Computed properties of YAlN2 (I41/amd)

YAlN2 was modelled from YScN2 (I41/amd; itself made from ScN by substitution) by replacing Sc by Al.

Structure relaxed by PBE in the program Quantum ESPRESSO. Also run on that structure: LAK (VASP). Relaxed separately: the machine-learned potential PET-OMat-S+D3(BJ).

Computing times, on virtual CPUs of a shared server
Method | k-points | One run
PBE (Quantum ESPRESSO) | 7×7×7 | 1.7 min on 2 CPUs
LAK (VASP) | 7×7×7 | not given
PET-OMat-S+D3(BJ) | n/a | under 1 s on 1 CPU
One run is the wall time to compute the 8-atom cell from scratch, at fixed geometry with those k-points, plus any analysis of its bands, orbitals and charges, which differs between methods.

A machine-learned potential finds that this structure, once disturbed, distorts and gains at least 90 meV per atom.

The crystal is tetragonal (I41/amd). Its primitive cell in extended XYZ format, in Å:
8
Lattice="-2.3701 2.3701 4.2932 2.3701 -2.3701 4.2932 2.3701 2.3701 -4.2932" pbc="T T T"
N 2.37 0 4.096
N 2.37 0 0.197
N 0 0 6.243
N 0 0 2.343
Al 2.37 0 2.147
Al 0 0 4.293
Y 0 2.37 2.147
Y 0 0 0

Y has 6 N at 2.34 to 2.38 Å; Al has 6 N at 1.95 to 2.38 Å.

At 0 K, PBE finds it unstable, with imaginary vibration at the zone centre (down to 295i cm⁻¹).

Band gap (eV): PBE gives 1.18, LAK gives 1.85
Formation energy (eV/atom): PBE gives −1.198, PET-OMat-S+D3(BJ) gives −1.408
Volume per atom (Å³): PBE gives 12.06, PET-OMat-S+D3(BJ) gives 11.69
Harmonic-mean electron mass (m_e): PBE gives 0.352, LAK gives 0.379
Harmonic-mean hole mass (m_e): PBE gives 0.43, LAK gives 0.46
Highest TO phonon at Γ (cm⁻¹): PBE gives 629, PET-OMat-S+D3(BJ) gives 643

In PBE the gap is direct; the valence edge is mainly N p; the conduction edge is mainly Y d.